Relaxed structures: HfPtAl

In HfPtAl, one Hf atom in 12 was replaced by Sc or Zr. All runs used one cell of 36 atoms, in which the atoms and the lattice relaxed.

HfPtAl (P-62c), relaxed in HSE06:
{"group": "P-62c", "cell": {"a": 7.13, "c": 7.103}, "sites": [["Al", "6g", 0, 0.2601, 0], ["Hf", "6h", 0.0206, 0.6085, 0.75], ["Pt", "2b", 0, 0, 0.25], ["Pt", "4f", "1/3", "2/3", 0.0296]]}

HfPtAl (P-62c), relaxed in HSEsol:
{"group": "P-62c", "cell": {"a": 7.087, "c": 7.05}, "sites": [["Al", "6g", 0, 0.2605, 0], ["Hf", "6h", 0.0211, 0.6086, 0.75], ["Pt", "2b", 0, 0, 0.25], ["Pt", "4f", "1/3", "2/3", 0.0302]]}

Sc substituting for Hf in HfPtAl (P-62c), 1 in 12, relaxed in r2SCAN:
36
Lattice="7.1007 0.0018 0 -3.5488 6.1529 0 0 0 14.3216" pbc="T T T"
Al 5.269 0.005 0.014
Al 0.905 1.591 0.019
Pt 3.537 2.048 0.16
Sc -1.347 2.535 1.79
Hf 2.01 3.718 1.79
Hf -0.672 6.037 1.79
Pt 3.577 6.1 1.79
Pt 3.537 2.048 3.42
Al 5.269 0.005 3.566
Al 0.905 1.591 3.561
Al -2.618 4.548 3.598
Pt 0.013 4.116 3.782
Pt -0.003 0.005 5.361
Hf 2.858 0.119 5.368
Hf 5.576 2.423 5.362
Hf 2.219 3.619 5.368
Pt 0.001 4.107 6.974
Al 5.266 0.006 7.161
Al 0.915 1.593 7.16
Al -2.633 4.568 7.154
Pt 3.549 2.056 7.351
Pt 0 0.002 8.951
Hf -1.331 2.539 8.951
Hf 2.022 3.739 8.951
Hf -0.692 6.043 8.951
Pt 3.549 2.056 10.551
Al 5.266 0.006 10.741
Al 0.915 1.593 10.742
Al -2.633 4.568 10.748
Pt 0.001 4.107 10.927
Pt -0.003 0.005 12.54
Hf 2.858 0.119 12.534
Hf 5.576 2.423 12.54
Hf 2.219 3.619 12.534
Pt 0.013 4.116 14.12
Al -2.618 4.548 14.304

Sc substituting for Hf in HfPtAl (P-62c), 1 in 12, relaxed in PBEsol:
36
Lattice="7.0952 0.0013 0 -3.5465 6.1489 0 0 0 14.133" pbc="T T T"
Al 5.249 0.006 0.015
Al 0.911 1.606 0.02
Pt 3.536 2.046 0.168
Sc -1.338 2.524 1.767
Hf 2.011 3.731 1.767
Hf -0.684 6.026 1.767
Pt 3.572 6.1 1.767
Pt 3.536 2.046 3.365
Al 5.249 0.006 3.519
Al 0.911 1.606 3.513
Al -2.608 4.53 3.548
Pt 0.012 4.113 3.737
Pt -0.002 0.005 5.291
Hf 2.844 0.124 5.296
Hf 5.572 2.407 5.291
Hf 2.227 3.623 5.296
Pt 0.001 4.104 6.876
Al 5.245 0.006 7.066
Al 0.924 1.606 7.065
Al -2.623 4.549 7.06
Pt 3.547 2.054 7.261
Pt 0 0.002 8.833
Hf -1.317 2.531 8.833
Hf 2.021 3.75 8.833
Hf -0.704 6.032 8.833
Pt 3.547 2.054 10.405
Al 5.245 0.006 10.6
Al 0.924 1.606 10.601
Al -2.623 4.549 10.606
Pt 0.001 4.104 10.79
Pt -0.002 0.005 12.375
Hf 2.844 0.124 12.37
Hf 5.572 2.407 12.375
Hf 2.227 3.623 12.371
Pt 0.012 4.113 13.93
Al -2.608 4.53 14.118

Sc substituting for Hf in HfPtAl (P-62c), 1 in 12, relaxed in HSE06:
36
Lattice="7.1388 0.0002 0 -3.5692 6.1883 0 0 0 14.1635" pbc="T T T"
Al 5.286 0.006 0.013
Al 0.914 1.61 0.02
Pt 3.558 2.06 0.168
Sc -1.351 2.542 1.77
Hf 2.022 3.747 1.77
Hf -0.687 6.07 1.77
Pt 3.59 6.137 1.77
Pt 3.558 2.06 3.373
Al 5.286 0.006 3.528
Al 0.914 1.61 3.521
Al -2.627 4.563 3.553
Pt 0.012 4.14 3.747
Pt -0.003 0.004 5.304
Hf 2.865 0.118 5.305
Hf 5.61 2.428 5.3
Hf 2.235 3.646 5.306
Pt 0 4.13 6.891
Al 5.282 0.006 7.081
Al 0.927 1.612 7.08
Al -2.642 4.582 7.075
Pt 3.569 2.067 7.279
Pt 0 0.002 8.852
Hf -1.331 2.546 8.852
Hf 2.035 3.769 8.852
Hf -0.706 6.075 8.852
Pt 3.569 2.067 10.425
Al 5.282 0.006 10.623
Al 0.927 1.612 10.624
Al -2.642 4.582 10.63
Pt 0 4.13 10.813
Pt -0.003 0.004 12.401
Hf 2.865 0.118 12.399
Hf 5.61 2.428 12.404
Hf 2.235 3.646 12.398
Pt 0.012 4.14 13.957
Al -2.627 4.563 14.151

Zr substituting for Hf in HfPtAl (P-62c), 1 in 12, relaxed in r2SCAN:
36
Lattice="7.1026 0.0041 0 -3.5478 6.1442 0 0 0 14.3479" pbc="T T T"
Pt 3.539 2.047 0.19
Zr -1.324 2.547 1.793
Hf 2.013 3.732 1.793
Hf -0.683 6.018 1.793
Pt -3.535 6.124 1.793
Pt 3.539 2.047 3.397
Al 0.915 1.587 3.59
Al -2.628 4.556 3.603
Al 1.722 6.146 3.588
Pt 0.007 4.104 3.809
Pt 0 0.001 5.391
Hf 2.862 0.13 5.385
Hf 5.566 2.416 5.389
Hf 2.232 3.61 5.384
Pt 0.002 4.098 6.968
Al 5.262 0.003 7.178
Al 0.921 1.594 7.179
Al -2.629 4.554 7.178
Pt 3.553 2.051 7.381
Pt 0.001 0.001 8.967
Hf -1.319 2.542 8.967
Hf 2.012 3.736 8.967
Hf -0.686 6.018 8.967
Pt 3.553 2.051 10.554
Al 5.262 0.003 10.756
Al 0.921 1.594 10.756
Al -2.629 4.554 10.757
Pt 0.002 4.098 10.967
Pt 0 0.001 12.544
Hf 5.566 2.416 12.546
Hf 2.862 0.13 12.55
Hf 2.232 3.61 12.55
Pt 0.007 4.104 14.126
Al 0.915 1.587 14.345
Al -2.628 4.556 14.331
Al 1.722 6.146 14.346

Zr substituting for Hf in HfPtAl (P-62c), 1 in 12, relaxed in PBEsol:
36
Lattice="7.0935 0.0038 0 -3.5435 6.1371 0 0 0 14.173" pbc="T T T"
Al 5.247 0.003 0
Al 0.921 1.601 -0.001
Pt 3.535 2.044 0.197
Zr -1.312 2.535 1.772
Hf 2.01 3.74 1.772
Hf -0.693 6.003 1.772
Pt -3.532 6.119 1.772
Pt 3.535 2.044 3.346
Al 5.247 0.003 3.544
Al 0.921 1.601 3.544
Al -2.617 4.535 3.556
Pt 0.007 4.099 3.766
Pt 0 0.001 5.322
Hf 2.848 0.136 5.318
Hf 5.559 2.401 5.322
Hf 2.24 3.612 5.318
Pt 0.002 4.093 6.877
Al 5.24 0.002 7.09
Al 0.928 1.605 7.09
Al -2.618 4.535 7.089
Pt 3.548 2.049 7.297
Pt 0 0.001 8.858
Hf -1.307 2.532 8.858
Hf 2.009 3.744 8.858
Hf -0.696 6.005 8.858
Pt 3.548 2.049 10.419
Al 5.24 0.002 10.627
Al 0.928 1.605 10.626
Al -2.618 4.535 10.627
Pt 0.002 4.093 10.839
Pt 0 0.001 12.394
Hf 2.848 0.136 12.399
Hf 5.559 2.401 12.394
Hf 2.24 3.612 12.399
Pt 0.007 4.099 13.95
Al -2.617 4.535 14.16

Zr substituting for Hf in HfPtAl (P-62c), 1 in 12, relaxed in HSE06:
36
Lattice="7.1325 0.0032 0 -3.5635 6.1714 0 0 0 14.2204" pbc="T T T"
Al 5.28 0.002 0
Al 0.924 1.604 -0.001
Pt 3.557 2.056 0.199
Zr -1.325 2.549 1.778
Hf 2.025 3.755 1.778
Hf -0.694 6.044 1.778
Pt -3.555 6.161 1.778
Pt 3.557 2.056 3.356
Al 5.28 0.002 3.555
Al 0.924 1.604 3.556
Al -2.635 4.566 3.563
Pt 0.006 4.12 3.777
Pt 0 0 5.338
Hf 2.866 0.129 5.335
Hf 5.593 2.421 5.338
Hf 2.244 3.631 5.334
Pt 0.001 4.116 6.9
Al 5.276 0.002 7.113
Al 0.929 1.607 7.113
Al -2.637 4.566 7.113
Pt 3.567 2.059 7.321
Pt 0.001 0 8.888
Hf -1.321 2.545 8.888
Hf 2.024 3.757 8.888
Hf -0.697 6.044 8.888
Pt 3.567 2.059 10.455
Al 5.276 0.002 10.663
Al 0.929 1.607 10.663
Al -2.637 4.566 10.663
Pt 0.001 4.116 10.876
Pt 0 0 12.437
Hf 2.866 0.129 12.441
Hf 5.593 2.421 12.437
Hf 2.244 3.631 12.441
Pt 0.006 4.12 13.999
Al -2.635 4.566 14.212

Zr substituting for Hf in HfPtAl (P-62c), 1 in 12, relaxed in HSEsol:
36
Lattice="7.0876 0.0038 0 -3.5405 6.1322 0 0 0 14.1227" pbc="T T T"
Al 5.246 0.002 0
Al 0.919 1.596 -0.001
Pt 3.534 2.043 0.2
Zr -1.317 2.536 1.765
Hf 2.01 3.732 1.765
Hf -0.689 6.003 1.765
Pt -3.531 6.118 1.765
Pt 3.534 2.043 3.331
Al 5.246 0.002 3.531
Al 0.919 1.596 3.532
Al -2.617 4.535 3.541
Pt 0.006 4.094 3.755
Pt 0 0.001 5.302
Hf 2.848 0.131 5.298
Hf 5.556 2.404 5.303
Hf 2.233 3.608 5.298
Pt 0.002 4.09 6.849
Al 5.241 0.002 7.064
Al 0.924 1.599 7.064
Al -2.618 4.535 7.064
Pt 3.545 2.047 7.274
Pt 0.001 0 8.827
Hf -1.31 2.53 8.827
Hf 2.009 3.735 8.827
Hf -0.692 6.004 8.827
Pt 3.545 2.047 10.38
Al 5.241 0.002 10.589
Al 0.924 1.599 10.589
Al -2.618 4.535 10.589
Pt 0.002 4.09 10.804
Pt 0 0.001 12.351
Hf 2.848 0.131 12.355
Hf 5.556 2.404 12.351
Hf 2.233 3.608 12.355
Pt 0.006 4.094 13.898
Al -2.617 4.535 14.113
